Relaxed structures: Ca4SnTe5

In Ca4SnTe5, a fraction x of the Sn atoms was replaced by Ge. Every composition used one cell of 20 atoms with 2 of these sites, and the atoms and the lattice relaxed.

Ca4GeTe5 (I4/mmm), relaxed in PBEsol (GPAW):
{"group": "I4/mmm", "cell": {"a": 4.393, "c": 31.277}, "sites": [["Ca", "4e", 0, 0, 0.1988], ["Ca", "4e", 0, 0, 0.4006], ["Ge", "2a", 0, 0, 0], ["Te", "2b", 0, 0, 0.5], ["Te", "4e", 0, 0, 0.0966], ["Te", "4e", 0, 0, 0.2999]]}
